Relaxed structures: WS2

In a sheet of WS2, every S atom was replaced by O, Se or Te. Each began in the structure of WS2, and the atoms and the in-plane lattice relaxed within its symmetry.

A sheet of WO2, relaxed in PBEsol (Quantum ESPRESSO):
3
Lattice="2.8068 0 0 -1.4034 2.4307 0 0 0 15.5776" pbc="T T F"
O 0 1.62 6.563
W 1.403 0.81 7.789
O 0 1.62 9.014

A sheet of WTe2, relaxed in PBEsol (Quantum ESPRESSO):
3
Lattice="3.5005 0 0 -1.7503 3.0315 0 0 0 16.637" pbc="T T F"
Te 0 2.021 6.505
W 1.75 1.011 8.319
Te 0 2.021 10.132

A sheet of WSe2, held on the lattice of WS2, relaxed in PBEsol (Quantum ESPRESSO):
3
Lattice="3.1456 0 0 -1.5728 2.7242 0 0 0 16.1453" pbc="T T F"
Se 0 1.816 6.349
W 1.573 0.908 8.073
Se 0 1.816 9.797
